Relaxed structures: BaPbZr2O6

The amount of Cl in BaPbZr2O6 was varied, by putting it in place of one O atom (3-fold site) in cells of 20 and 10 atoms. In each cell the atoms and the lattice relaxed.

Cl substituting for O (3-fold site) in BaPbZr2O6 (Pmm2), 8.33% Cl, relaxed in PBE (GPAW):
20
Lattice="-4.1957 -4.4768 0 -4.1957 4.4768 0 0 0 -8.3786" pbc="T T T"
O -2.257 0 -6.702
O -4.355 -2.238 -6.459
O -4.355 2.238 -6.459
Zr -2.257 -1.976 -6.322
Zr -2.257 1.976 -6.322
Cl -6.454 0 -5.827
O -2.257 -1.766 -4.217
O -2.257 1.766 -4.217
Pb -4.02 0 -3.803
Pb -0.494 0 -3.802
O -4.355 -2.239 -2.159
O -6.453 0 -2.211
O -4.355 2.239 -2.159
Zr -2.257 -2.339 -2.105
Zr -2.257 2.339 -2.105
O -2.257 0 -1.984
O -6.453 -2.065 -0.052
O -6.453 2.065 -0.052
Ba -4.402 0 -0.035
Ba -0.113 0 -0.035
